Relaxed structures: Ge2BiSc3Te8

A uniaxial stress strained Ge2BiSc3Te8 along [010]. Positive strain is tensile. Indices refer to the conventional cell of the ordered crystal (Pm). The atoms and the rest of the lattice relaxed, so that the only stress is the imposed one.

Ge2BiSc3Te8 (Pm), +0.5% uniaxial strain along [010], relaxed in r2SCAN+rVV10 (VASP):
{"group": "Pm", "cell": {"a": 7.201, "b": 4.155, "c": 14.468, "beta": 99.58}, "sites": [["Bi", "1b", 0.9308, 0.5, 0.2887], ["Ge", "1a", 0.5713, 0, 0.713], ["Ge", "1b", 0.0661, 0.5, 0.7121], ["Sc", "1a", 0.4249, 0, 0.2567], ["Sc", "1a", 0.9992, 0, 0.9998], ["Sc", "1b", 0.4992, 0.5, 0.9988], ["Te", "1a", 0.165, 0, 0.3957], ["Te", "1a", 0.2923, 0, 0.8888], ["Te", "1a", 0.7039, 0, 0.1251], ["Te", "1a", 0.8672, 0, 0.6102], ["Te", "1b", 0.2134, 0.5, 0.1282], ["Te", "1b", 0.3693, 0.5, 0.6127], ["Te", "1b", 0.601, 0.5, 0.3811], ["Te", "1b", 0.7966, 0.5, 0.889]]}

Ge2BiSc3Te8 (Pm), +0.5% uniaxial strain along [010], relaxed in rev-vdW-DF2 (VASP):
{"group": "Pm", "cell": {"a": 7.194, "b": 4.152, "c": 14.287, "beta": 99.67}, "sites": [["Bi", "1b", 0.9306, 0.5, 0.2916], ["Ge", "1a", 0.573, 0, 0.7133], ["Ge", "1b", 0.0657, 0.5, 0.7123], ["Sc", "1a", 0.425, 0, 0.2572], ["Sc", "1a", 0.9999, 0, 0.9999], ["Sc", "1b", 0.4984, 0.5, 0.9988], ["Te", "1a", 0.1696, 0, 0.4003], ["Te", "1a", 0.2916, 0, 0.8858], ["Te", "1a", 0.7047, 0, 0.1249], ["Te", "1a", 0.8668, 0, 0.6064], ["Te", "1b", 0.2122, 0.5, 0.1283], ["Te", "1b", 0.369, 0.5, 0.6098], ["Te", "1b", 0.5978, 0.5, 0.385], ["Te", "1b", 0.7957, 0.5, 0.8865]]}

Ge2BiSc3Te8 (Pm), +1% uniaxial strain along [010], relaxed in r2SCAN+rVV10 (VASP):
{"group": "Pm", "cell": {"a": 7.192, "b": 4.176, "c": 14.456, "beta": 99.73}, "sites": [["Bi", "1b", 0.931, 0.5, 0.2887], ["Ge", "1a", 0.5715, 0, 0.7129], ["Ge", "1b", 0.0663, 0.5, 0.7119], ["Sc", "1a", 0.4249, 0, 0.2568], ["Sc", "1a", 0.9989, 0, 0.9998], ["Sc", "1b", 0.4989, 0.5, 0.9989], ["Te", "1a", 0.1651, 0, 0.3956], ["Te", "1a", 0.2922, 0, 0.889], ["Te", "1a", 0.7038, 0, 0.1252], ["Te", "1a", 0.8673, 0, 0.6102], ["Te", "1b", 0.2134, 0.5, 0.1281], ["Te", "1b", 0.3694, 0.5, 0.6127], ["Te", "1b", 0.6009, 0.5, 0.381], ["Te", "1b", 0.7964, 0.5, 0.8891]]}

Ge2BiSc3Te8 (Pm), +1% uniaxial strain along [010], relaxed in rev-vdW-DF2 (VASP):
{"group": "Pm", "cell": {"a": 7.187, "b": 4.173, "c": 14.265, "beta": 99.8}, "sites": [["Bi", "1b", 0.9308, 0.5, 0.2918], ["Ge", "1a", 0.5728, 0, 0.7128], ["Ge", "1b", 0.0657, 0.5, 0.7119], ["Sc", "1a", 0.4251, 0, 0.2576], ["Sc", "1a", 0.9999, 0, 0], ["Sc", "1b", 0.4984, 0.5, 0.9988], ["Te", "1a", 0.1695, 0, 0.4006], ["Te", "1a", 0.2915, 0, 0.8859], ["Te", "1a", 0.7047, 0, 0.1251], ["Te", "1a", 0.8667, 0, 0.606], ["Te", "1b", 0.2124, 0.5, 0.1284], ["Te", "1b", 0.3688, 0.5, 0.6092], ["Te", "1b", 0.5979, 0.5, 0.3852], ["Te", "1b", 0.7959, 0.5, 0.8866]]}

Ge2BiSc3Te8 (Pm), +1.5% uniaxial strain along [010], relaxed in r2SCAN+rVV10 (VASP) (doubtful: two programs disagree under rev-vdW-DF2):
{"group": "Pm", "cell": {"a": 7.185, "b": 4.197, "c": 14.42, "beta": 99.84}, "sites": [["Bi", "1b", 0.9312, 0.5, 0.2889], ["Ge", "1a", 0.5713, 0, 0.713], ["Ge", "1b", 0.0661, 0.5, 0.712], ["Sc", "1a", 0.4252, 0, 0.2571], ["Sc", "1a", 0.9988, 0, 0.9997], ["Sc", "1b", 0.4989, 0.5, 0.9986], ["Te", "1a", 0.165, 0, 0.3959], ["Te", "1a", 0.2923, 0, 0.8887], ["Te", "1a", 0.7039, 0, 0.1251], ["Te", "1a", 0.8671, 0, 0.6102], ["Te", "1b", 0.2136, 0.5, 0.128], ["Te", "1b", 0.3692, 0.5, 0.6127], ["Te", "1b", 0.6009, 0.5, 0.3813], ["Te", "1b", 0.7966, 0.5, 0.8888]]}

Ge2BiSc3Te8 (Pm), +1.5% uniaxial strain along [010], relaxed in rev-vdW-DF2 (VASP) (doubtful: two programs disagree under rev-vdW-DF2):
{"group": "Pm", "cell": {"a": 7.181, "b": 4.194, "c": 14.231, "beta": 99.91}, "sites": [["Bi", "1b", 0.9313, 0.5, 0.2919], ["Ge", "1a", 0.5721, 0, 0.713], ["Ge", "1b", 0.0653, 0.5, 0.7121], ["Sc", "1a", 0.4253, 0, 0.2578], ["Sc", "1a", 0.9998, 0, 0.9998], ["Sc", "1b", 0.4986, 0.5, 0.9985], ["Te", "1a", 0.1695, 0, 0.4008], ["Te", "1a", 0.2917, 0, 0.8857], ["Te", "1a", 0.7049, 0, 0.1251], ["Te", "1a", 0.8662, 0, 0.6064], ["Te", "1b", 0.2128, 0.5, 0.1282], ["Te", "1b", 0.3684, 0.5, 0.6093], ["Te", "1b", 0.598, 0.5, 0.3852], ["Te", "1b", 0.7961, 0.5, 0.8862]]}

Ge2BiSc3Te8 (Pm), +1.5% uniaxial strain along [010], other dimensions held, relaxed in r2SCAN+rVV10 (VASP):
{"group": "Pm", "cell": {"a": 7.211, "b": 4.197, "c": 14.469, "beta": 99.44}, "sites": [["Bi", "1b", 0.9293, 0.5, 0.2882], ["Ge", "1a", 0.5721, 0, 0.7128], ["Ge", "1b", 0.0673, 0.5, 0.7119], ["Sc", "1a", 0.4237, 0, 0.2565], ["Sc", "1a", 0.9992, 0, 0.9999], ["Sc", "1b", 0.4992, 0.5, 0.9991], ["Te", "1a", 0.1619, 0, 0.3945], ["Te", "1a", 0.294, 0, 0.8899], ["Te", "1a", 0.7032, 0, 0.1252], ["Te", "1a", 0.8695, 0, 0.6107], ["Te", "1b", 0.2131, 0.5, 0.1281], ["Te", "1b", 0.3713, 0.5, 0.6131], ["Te", "1b", 0.5981, 0.5, 0.38], ["Te", "1b", 0.7982, 0.5, 0.8902]]}

Ge2BiSc3Te8 (Pm), +1.5% uniaxial strain along [010], other dimensions held, relaxed in rev-vdW-DF2 (VASP):
{"group": "Pm", "cell": {"a": 7.204, "b": 4.194, "c": 14.301, "beta": 99.5}, "sites": [["Bi", "1b", 0.9292, 0.5, 0.291], ["Ge", "1a", 0.573, 0, 0.713], ["Ge", "1b", 0.0666, 0.5, 0.7121], ["Sc", "1a", 0.0001, 0, 0.0001], ["Sc", "1a", 0.4239, 0, 0.257], ["Sc", "1b", 0.4989, 0.5, 0.9991], ["Te", "1a", 0.1665, 0, 0.399], ["Te", "1a", 0.2937, 0, 0.8872], ["Te", "1a", 0.7043, 0, 0.125], ["Te", "1a", 0.8686, 0, 0.607], ["Te", "1b", 0.2121, 0.5, 0.1282], ["Te", "1b", 0.3706, 0.5, 0.6099], ["Te", "1b", 0.5951, 0.5, 0.3837], ["Te", "1b", 0.7975, 0.5, 0.8877]]}
